Relaxed structures: Ta6C2N

Films of Ta6C2N with (11-20) faces were cut to different thicknesses. Each has the bulk's composition, and bare surfaces. The in-plane lattice was held at the bulk's, and all atoms relaxed.

The (11-20) surface of Ta6C2N (P312), 5.4 Å film, relaxed in PBE:
18
Lattice="9.3174 0 0 0 4.9438 0 0 0 17.5048" pbc="T T F"
Ta 6.279 1.137 6.732
Ta 3.141 1.414 6.68
Ta 0.225 1.068 6.918
C 4.611 4.894 7.167
C 1.515 2.61 7.329
N 7.841 2.275 7.418
Ta 6.153 3.672 8.099
Ta 2.947 3.91 8.184
Ta 9.217 3.571 8.398
Ta 4.558 1.373 9.107
Ta 7.606 1.034 9.321
Ta 1.495 1.272 9.406
N 3.182 2.669 10.087
C 6.174 2.334 10.176
C 9.269 0.05 10.338
Ta 4.884 3.876 10.587
Ta 7.799 3.53 10.825
Ta 1.62 3.806 10.772

The (11-20) surface of Ta6C2N (P312), 8.1 Å film, relaxed in PBE (doubtful: the cell's symmetry or starting geometry may have kept it from a lower structure):
27
Lattice="9.3174 0 0 0 4.9438 0 0 0 20.1945" pbc="T T F"
Ta 9.288 1.267 6.738
Ta 3.127 1.2 6.789
Ta 6.158 1.227 6.793
C 1.537 2.522 7.278
N 7.766 2.498 7.343
C 4.665 4.761 7.265
Ta 0.001 3.738 8.245
Ta 3.08 3.682 8.295
Ta 6.282 3.707 8.294
Ta 1.564 1.218 9.229
Ta 4.666 1.23 9.186
Ta 7.765 1.21 9.231
C 0.011 0 10.097
N 3.123 2.472 10.097
C 6.193 2.472 10.097
Ta 1.564 3.725 10.965
Ta 4.666 3.714 11.008
Ta 7.765 3.733 10.963
Ta 0.001 1.206 11.949
Ta 6.282 1.237 11.901
Ta 3.08 1.262 11.899
C 4.665 0.183 12.93
C 1.537 2.421 12.916
N 7.766 2.446 12.851
Ta 3.127 3.744 13.405
Ta 6.158 3.717 13.402
Ta 9.288 3.676 13.457

The (11-20) surface of Ta6C2N (P312), 10.8 Å film, relaxed in PBE:
36
Lattice="9.3174 0 0 0 4.9438 0 0 0 22.8843" pbc="T T F"
Ta 9.17 1.325 6.713
Ta 2.878 0.941 6.762
Ta 5.774 1.496 6.85
C 1.53 2.502 7.164
C 4.692 4.751 7.234
N 7.708 2.567 7.364
Ta 3.269 3.463 8.175
Ta 0.111 3.779 8.176
Ta 6.351 3.802 8.372
Ta 7.787 1.24 9.196
Ta 1.578 1.262 9.207
Ta 4.695 1.173 9.29
N 3.174 2.45 10.111
C 6.249 2.471 10.136
C 0.056 4.941 10.054
Ta 1.64 3.722 10.936
Ta 4.708 3.702 11.017
Ta 7.828 3.741 10.993
Ta 0.05 1.241 11.867
Ta 3.169 1.203 11.892
Ta 6.298 1.221 11.948
C 1.591 2.473 12.748
C 4.715 0.003 12.83
N 7.832 2.494 12.773
Ta 0.037 3.771 13.594
Ta 3.128 3.704 13.688
Ta 6.237 3.682 13.677
Ta 1.692 1.142 14.512
Ta 4.77 1.165 14.708
Ta 7.928 1.481 14.709
N 3.049 2.377 15.52
C 0.033 0.193 15.65
C 6.188 2.442 15.721
Ta 1.115 3.448 16.035
Ta 7.537 4.003 16.123
Ta 4.511 3.619 16.171
